Relaxed structures: Cs2SnCl4Br2

In Cs2SnCl4Br2, a fraction x of the Br atoms was replaced by I. Every composition used one cell of 9 atoms with 2 of these sites, and the atoms and the lattice relaxed.

Cs2SnCl4Br2 (I4/mmm), relaxed in PBEsol+D3(BJ)-ATM (our DFT code):
{"group": "I4/mmm", "cell": {"a": 7.331, "c": 10.024}, "sites": [["Br", "4e", 0, 0, 0.2585], ["Cl", "8h", 0.2369, 0.2369, 0], ["Cs", "4d", 0, 0.5, 0.25], ["Sn", "2a", 0, 0, 0]]}

Cs2SnCl4Br2 (I4/mmm), relaxed in LAK (VASP):
{"group": "I4/mmm", "cell": {"a": 7.578, "c": 10.259}, "sites": [["Br", "4e", 0, 0, 0.255], ["Cl", "8h", 0.2307, 0.2307, 0], ["Cs", "4d", 0, 0.5, 0.25], ["Sn", "2a", 0, 0, 0]]}

Cs2SnCl4Br2 (I4/mmm), relaxed in TM (VASP):
{"group": "I4/mmm", "cell": {"a": 7.45, "c": 10.217}, "sites": [["Br", "4e", 0, 0, 0.2546], ["Cl", "8h", 0.2341, 0.2341, 0], ["Cs", "4d", 0, 0.5, 0.25], ["Sn", "2a", 0, 0, 0]]}

Cs2SnCl4Br2 (I4/mmm), relaxed in SCAN0 (VASP):
{"group": "I4/mmm", "cell": {"a": 7.54, "c": 10.36}, "sites": [["Br", "4e", 0, 0, 0.2496], ["Cl", "8h", 0.2287, 0.2287, 0], ["Cs", "4d", 0, 0.5, 0.25], ["Sn", "2a", 0, 0, 0]]}

Cs2SnCl4Br2 (I4/mmm), relaxed in LDA (SIESTA):
{"group": "I4/mmm", "cell": {"a": 7.266, "c": 9.917}, "sites": [["Br", "4e", 0, 0, 0.2623], ["Cl", "8h", 0.2406, 0.2406, 0], ["Cs", "4d", 0, 0.5, 0.25], ["Sn", "2a", 0, 0, 0]]}

Cs2SnCl4IBr (I4mm), relaxed in PBEsol (VASP):
{"group": "I4mm", "cell": {"a": 7.714, "c": 10.234}, "sites": [["Br", "2a", 0, 0, 0.7442], ["Cl", "8c", 0.2263, 0.2263, 0.9977], ["Cs", "4b", 0, 0.5, 0.2467], ["I", "2a", 0, 0, 0.2732], ["Sn", "2a", 0, 0, 0.9983]]}

Cs2SnCl4IBr (I4mm), relaxed in r2SCAN (our DFT code):
{"group": "I4mm", "cell": {"a": 7.84, "c": 10.378}, "sites": [["Br", "2a", 0, 0, 0.7469], ["Cl", "8c", 0.223, 0.223, 0.9978], ["Cs", "4b", 0, 0.5, 0.2467], ["I", "2a", 0, 0, 0.2704], ["Sn", "2a", 0, 0, 0.9981]]}

Cs2SnCl4IBr (I4mm), relaxed in PBEsol+D3(BJ)-ATM (our DFT code):
{"group": "I4mm", "cell": {"a": 7.553, "c": 9.901}, "sites": [["Br", "2a", 0, 0, 0.7366], ["Cl", "8c", 0.2307, 0.2307, 0.9978], ["Cs", "4b", 0, 0.5, 0.247], ["I", "2a", 0, 0, 0.2802], ["Sn", "2a", 0, 0, 0.9982]]}

Cs2SnCl4IBr (I4mm), relaxed in LAK (VASP):
{"group": "I4mm", "cell": {"a": 7.846, "c": 10.11}, "sites": [["Br", "2a", 0, 0, 0.7399], ["Cl", "8c", 0.2238, 0.2238, 0.998], ["Cs", "4b", 0, 0.5, 0.2454], ["I", "2a", 0, 0, 0.2788], ["Sn", "2a", 0, 0, 0.9987]]}

Cs2SnCl4IBr (I4mm), relaxed in TM (VASP):
{"group": "I4mm", "cell": {"a": 7.69, "c": 10.095}, "sites": [["Br", "2a", 0, 0, 0.7408], ["Cl", "8c", 0.2275, 0.2275, 0.9979], ["Cs", "4b", 0, 0.5, 0.2465], ["I", "2a", 0, 0, 0.2757], ["Sn", "2a", 0, 0, 0.9987]]}

Cs2SnCl4IBr (I4mm), relaxed in SCAN0 (VASP):
{"group": "I4mm", "cell": {"a": 7.763, "c": 10.284}, "sites": [["Br", "2a", 0, 0, 0.7477], ["Cl", "8c", 0.2231, 0.2231, 0.9981], ["Cs", "4b", 0, 0.5, 0.2453], ["I", "2a", 0, 0, 0.2706], ["Sn", "2a", 0, 0, 0.9989]]}

Cs2SnCl4IBr (I4mm), relaxed in LDA (SIESTA):
{"group": "I4mm", "cell": {"a": 7.522, "c": 9.758}, "sites": [["Br", "2a", 0, 0, 0.7316], ["Cl", "8c", 0.2332, 0.2332, 0.9981], ["Cs", "4b", 0, 0.5, 0.2464], ["I", "2a", 0, 0, 0.285], ["Sn", "2a", 0, 0, 0.9984]]}

Cs2SnCl4I2 (I4/mmm), relaxed in PBEsol+D3(BJ)-ATM (our DFT code):
{"group": "I4/mmm", "cell": {"a": 7.776, "c": 9.652}, "sites": [["Cl", "8h", 0.2246, 0.2246, 0], ["Cs", "4d", 0, 0.5, 0.25], ["I", "4e", 0, 0, 0.29], ["Sn", "2a", 0, 0, 0]]}

Cs2SnCl4I2 (I4/mmm), relaxed in LAK (VASP):
{"group": "I4/mmm", "cell": {"a": 8.043, "c": 10.032}, "sites": [["Cl", "8h", 0.219, 0.219, 0], ["Cs", "4d", 0, 0.5, 0.25], ["I", "4e", 0, 0, 0.283], ["Sn", "2a", 0, 0, 0]]}

Cs2SnCl4I2 (I4/mmm), relaxed in TM (VASP):
{"group": "I4/mmm", "cell": {"a": 7.898, "c": 9.96}, "sites": [["Cl", "8h", 0.2221, 0.2221, 0], ["Cs", "4d", 0, 0.5, 0.25], ["I", "4e", 0, 0, 0.2817], ["Sn", "2a", 0, 0, 0]]}

Cs2SnCl4I2 (I4/mmm), relaxed in SCAN0 (VASP):
{"group": "I4/mmm", "cell": {"a": 7.936, "c": 10.214}, "sites": [["Cl", "8h", 0.2187, 0.2187, 0], ["Cs", "4d", 0, 0.5, 0.25], ["I", "4e", 0, 0, 0.2742], ["Sn", "2a", 0, 0, 0]]}

Cs2SnCl4I2 (I4/mmm), relaxed in LDA (SIESTA):
{"group": "I4/mmm", "cell": {"a": 7.749, "c": 9.535}, "sites": [["Cl", "8h", 0.2269, 0.2269, 0], ["Cs", "4d", 0, 0.5, 0.25], ["I", "4e", 0, 0, 0.2946], ["Sn", "2a", 0, 0, 0]]}
